Relaxed structures: Si2GeSn

In Si2GeSn, one Si atom in 16 was replaced by Al or Sb. All runs used one cell of 32 atoms, in which the atoms and the lattice relaxed.

Al substituting for Si in Si2GeSn (P-4m2), 1 in 16, relaxed in PBE (GPAW):
{"group": "Fmm2", "cell": {"a": 16.495, "b": 16.525, "c": 11.757}, "sites": [["Al", "4a", 0, 0, 0.2375], ["Ge", "8c", 0, 0.124, 0.6249], ["Ge", "8c", 0, 0.1282, 0.1236], ["Ge", "16e", 0.2494, 0.125, 0.1258], ["Si", "4a", 0, 0, 0.7411], ["Si", "8b", 0.25, 0.25, 0.2408], ["Si", "8c", 0, 0.2486, 0.7399], ["Si", "8d", 0.2498, 0, 0.7427], ["Si", "16e", 0.1247, 0.1265, 0.0082], ["Si", "16e", 0.1259, 0.1245, 0.5098], ["Sn", "8d", 0.1244, 0, 0.8763], ["Sn", "8d", 0.1251, 0, 0.3769], ["Sn", "16e", 0.1252, 0.2491, 0.3741]]}

Sb substituting for Si in Si2GeSn (P-4m2), 1 in 16, relaxed in PBE (GPAW):
{"group": "Fmm2", "cell": {"a": 16.613, "b": 16.71, "c": 11.774}, "sites": [["Ge", "8c", 0, 0.1235, 0.3757], ["Ge", "8c", 0, 0.1363, 0.8651], ["Ge", "16e", 0.2498, 0.1258, 0.8762], ["Sb", "4a", 0, 0, 0.9907], ["Si", "4a", 0, 0, 0.491], ["Si", "8b", 0.25, 0.25, 0.4905], ["Si", "8c", 0, 0.2465, 0.4919], ["Si", "8d", 0.2479, 0, 0.4894], ["Si", "16e", 0.1254, 0.1269, 0.2613], ["Si", "16e", 0.1267, 0.126, 0.7564], ["Sn", "8d", 0.1241, 0, 0.6253], ["Sn", "8d", 0.1354, 0, 0.1358], ["Sn", "16e", 0.1257, 0.2495, 0.1239]]}
